YbPt3B2 (P6/mmm)

YbPt3B2 was derived from YbRh3B2 (P6/mmm) by replacing Rh by Pd, then replacing Pd by Pt.

How was it computed?
Structure relaxed by r2SCAN in the program VASP. Relaxed separately: PBEsol (ABINIT) and the machine-learned potential PET-OMat-S.

Computing times, on virtual CPUs of a shared Intel Xeon server
Method | k-points | One run
r2SCAN (VASP) | 8×8×12 | not given
PBEsol (ABINIT) | 8×8×12 | 3.6 min on 8 CPUs
r2SCAN-L (VASP) | 8×8×12 | not given
TPSS (VASP) | 8×8×12 | not given
HSE06 (VASP) | 6×6×10 | not given
PET-OMat-S | n/a | under 1 s on 1 CPU
One run is the wall time to compute the 6-atom cell from scratch, at fixed geometry with those k-points, plus any analysis of its bands, orbitals and charges, which differs between methods. HSE06 (VASP) takes its exact exchange from every second k-point along each axis.

A machine-learned potential finds that this structure, once disturbed, distorts and gains at least 73 meV per atom. r2SCAN: The 4f electrons are frozen in the core as in Yb2+, so there are no 4f levels or moments. r2SCAN (VASP): With the Yb_2 pseudopotential, volumes can be far from those in all-electron runs with the same functional: YbO's is 5% smaller and YbF2's over 10% smaller, while YbS's is 4% larger. PBEsol (VASP): With the Yb_2 pseudopotential, volumes can be far from those in all-electron runs with the same functional: YbO's is 5% smaller and YbF2's over 10% smaller, while YbS's is 4% larger. The density of states is a broadened average over interpolated bands, and can be 20% or more from the value at the Fermi level itself. A review of the runs doubts the density of states from PBEsol (ABINIT), as the average over energy may be far from the value at the Fermi level itself, and can even change the other way.

Where are the atoms?
Hexagonal, P6/mmm (No. 191), with a = 5.399 Å, c = 3.276 Å
B 2c (1/3, 2/3, 0)
Pt 3g (0, 1/2, 1/2)
Yb 1a (0, 0, 0)

What does the calculation predict?
Property | r2SCAN | PBEsol | PET-OMat-S
Formation energy (eV/atom) | −0.720 | −0.550 | −0.565
Volume per atom (Å³) | 13.78 | 13.88 | 14.03
Bulk modulus (GPa) | n/a | n/a | 210
Density of states at E_F (states/eV per atom) | 0.26 | 2.08 | n/a
Shear modulus (GPa) | n/a | n/a | 83
Debye temperature from elasticity (K) | n/a | n/a | 321

It has no band gap in r2SCAN, and the states at the Fermi level are mainly Pt d and Pt p. It has none in HSE06 either. In VASP, PBEsol gives a formation energy of −0.677 eV/atom (while in ABINIT it gives −0.550 eV/atom), a volume per atom of 13.54 Å³ (while in ABINIT it gives 13.88 Å³) and a density of states at E_F of 0.26 states/eV per atom (while in ABINIT it gives 2.08 states/eV per atom).

What is known of its stability?
At 0 K, PBEsol in the program VASP finds it unstable, with imaginary vibration at the zone centre (down to 37i cm⁻¹).